Monoclinic Ba3Mg3Au6ZnCd2 from first principles

Ba3Mg3Au6ZnCd2 was built from BaMgAu2Zn (I-4m2) by rearranging the Mg and Zn atoms into a pattern of space group C2, then replacing 66.7% of the Zn by Cd in an ordered pattern.

VASP relaxed the cell in r2SCAN, with PBE PAW potentials (Mg, Zn, Cd, Ba_sv_GW, Au), a 520 eV cutoff, Gaussian smearing of 0.1 eV. A copy was also relaxed with PBEsol (GPAW) and the machine-learned potential SevenNet-l3i5.

Computing times, on virtual CPUs of a shared Intel Xeon server
Method | k-points | One run
r2SCAN (VASP) | 6×5×6 | not given
PBEsol (GPAW) | 6×5×6 | 8.2 min on 8 CPUs
SevenNet-l3i5 | n/a | under 1 s on 1 CPU
One run is the wall time to compute the 15-atom cell from scratch, at fixed geometry with those k-points, plus any analysis of its bands, orbitals and charges, which differs between methods.

The density of states is a broadened average over interpolated bands, and can be 20% or more from the value at the Fermi level itself.

Property | Method and value
Formation energy (eV/atom) | r2SCAN gives −0.609, PBEsol gives −0.545, SevenNet-l3i5 gives −0.588
Volume per atom (Å³) | r2SCAN gives 24.98, PBEsol gives 24.30, SevenNet-l3i5 gives 26.07
Bulk modulus (GPa) | SevenNet-l3i5 gives 43
Density of states within 0.4 eV of E_F (states/eV per atom) | r2SCAN gives 0.46, PBEsol gives 0.48

It has no band gap in r2SCAN.

At 0 K, SevenNet-l3i5 finds no imaginary vibration in a supercell of 60 atoms. Its r2SCAN energy of mixing from BaMgAu2Zn and BaMgAu2Cd in the C2 structure is +7 meV/atom.

data_Ba3Mg3Au6ZnCd2
_symmetry_space_group_name_H-M 'C2'
_symmetry_Int_Tables_number 5
_cell_length_a 6.336
_cell_length_b 18.899
_cell_length_c 7.008
_cell_angle_alpha 90
_cell_angle_beta 116.75
_cell_angle_gamma 90
loop_
_atom_site_label
_atom_site_fract_x
_atom_site_fract_y
_atom_site_fract_z
Mg1 0 0.0835 0.5
Mg2 0 0.4155 0.5
Zn1 0 0.7494 0.5
Mg3 0 0.5857 0.5
Cd1 0 0.9169 0.5
Cd2 0 0.2492 0.5
Ba1 0 0.9993 0
Ba2 0 0.3324 0
Ba3 0 0.668 0
Au1 0.1283 0.1651 0.2359
Au2 0.1079 0.503 0.2353
Au3 0.1128 0.832 0.2316